Relaxed structures: ScInAlGaO6

Biaxial strain was applied to ScInAlGaO6 in the (0001) plane. Positive strain is tensile. Indices refer to the conventional cell of the ordered crystal (R3). The atoms and the rest of the lattice relaxed, so that the only stress is the imposed one.

ScInAlGaO6 (R3), -0.75% biaxial strain in the (0001) plane, relaxed in PBEsol (Quantum ESPRESSO) (doubtful):
{"group": "R3", "cell": {"a": 5.085, "c": 14.017}, "sites": [["Al", "3a", 0, 0, 0.3461], ["Ga", "3a", 0, 0, 0.6492], ["In", "3a", 0, 0, 0.1345], ["O", "9b", 0.0053, 0.7028, 0.2573], ["O", "9b", 0.0533, 0.3441, 0.4136], ["Sc", "3a", 0, 0, 0.8574]]}

ScInAlGaO6 (R3), -1.5% biaxial strain in the (0001) plane, relaxed in PBEsol (Quantum ESPRESSO) (doubtful):
{"group": "R3", "cell": {"a": 5.046, "c": 14.103}, "sites": [["Al", "3a", 0, 0, 0.3456], ["Ga", "3a", 0, 0, 0.6499], ["In", "3a", 0, 0, 0.135], ["O", "9b", 0.0052, 0.7024, 0.2574], ["O", "9b", 0.0534, 0.3435, 0.4135], ["Sc", "3a", 0, 0, 0.8571]]}

ScInAlGaO6 (R3), -2.25% biaxial strain in the (0001) plane, relaxed in PBEsol (Quantum ESPRESSO) (doubtful):
{"group": "R3", "cell": {"a": 5.008, "c": 14.191}, "sites": [["Al", "3a", 0, 0, 0.3451], ["Ga", "3a", 0, 0, 0.6506], ["In", "3a", 0, 0, 0.1354], ["O", "9b", 0.0052, 0.702, 0.2574], ["O", "9b", 0.0534, 0.343, 0.4133], ["Sc", "3a", 0, 0, 0.8568]]}

ScInAlGaO6 (R3), -2.25% biaxial strain in the (0001) plane, other dimensions held, relaxed in PBEsol (Quantum ESPRESSO) (doubtful):
{"group": "R3", "cell": {"a": 5.008, "c": 13.932}, "sites": [["Al", "3a", 0, 0, 0.3456], ["Ga", "3a", 0, 0, 0.6496], ["In", "3a", 0, 0, 0.1343], ["O", "9b", 0.0056, 0.7028, 0.2573], ["O", "9b", 0.0542, 0.3429, 0.4138], ["Sc", "3a", 0, 0, 0.8572]]}
